Relaxed structures: MnFePtCo

Films of MnFePtCo with (110) faces were cut to different thicknesses. Each has the bulk's composition, and bare surfaces. The in-plane lattice was held at the bulk's, and all atoms relaxed.

MnFePtCo (P4mm), spin-polarized, relaxed in PBEsol (GPAW):
{"group": "P4mm", "cell": {"a": 2.825, "c": 6.351}, "sites": [["Co", "1b", 0.5, 0.5, 0.7437], ["Fe", "1a", 0, 0, 0.5273], ["Mn", "1a", 0, 0, 0.976], ["Pt", "1b", 0.5, 0.5, 0.253]]}

The (110) surface of MnFePtCo (P4mm), 4.0 Å film, spin-polarized, relaxed in PBEsol (GPAW):
8
Lattice="6.3421 0 0 0 3.9986 0 0 0 15.0031" pbc="T T F"
Pt 4.724 0 6.539
Mn 0.106 1.999 6.457
Fe 3.007 1.999 6.513
Co 1.676 0 6.615
Co 1.676 1.999 8.388
Mn 0.106 0 8.546
Fe 3.007 0 8.49
Pt 4.724 1.999 8.464

The (110) surface of MnFePtCo (P4mm), 6.0 Å film, spin-polarized, relaxed in PBEsol (GPAW):
12
Lattice="6.3421 0 0 0 3.9986 0 0 0 17.0061" pbc="T T F"
Mn 0.117 1.999 6.371
Co 1.696 0 6.604
Pt 4.7 0 6.556
Fe 2.993 1.999 6.56
Mn 0.14 0 8.503
Fe 2.995 0 8.503
Co 1.569 1.999 8.503
Pt 4.823 1.999 8.503
Co 1.696 0 10.402
Fe 2.993 1.999 10.446
Pt 4.7 0 10.451
Mn 0.117 1.999 10.635

The (110) surface of MnFePtCo (P4mm), 8.0 Å film, spin-polarized, relaxed in PBEsol (GPAW):
16
Lattice="6.3421 0 0 0 3.9986 0 0 0 19.0092" pbc="T T F"
Mn 0.119 1.999 6.356
Co 1.718 0 6.617
Pt 4.675 0 6.569
Fe 3.005 1.999 6.594
Mn 0.143 0 8.436
Co 1.559 1.999 8.494
Pt 4.812 1.999 8.511
Fe 2.994 0 8.555
Co 1.559 0 10.515
Pt 4.812 0 10.499
Fe 2.994 1.999 10.454
Mn 0.143 1.999 10.573
Fe 3.005 0 12.415
Co 1.718 1.999 12.392
Pt 4.675 1.999 12.44
Mn 0.119 0 12.653
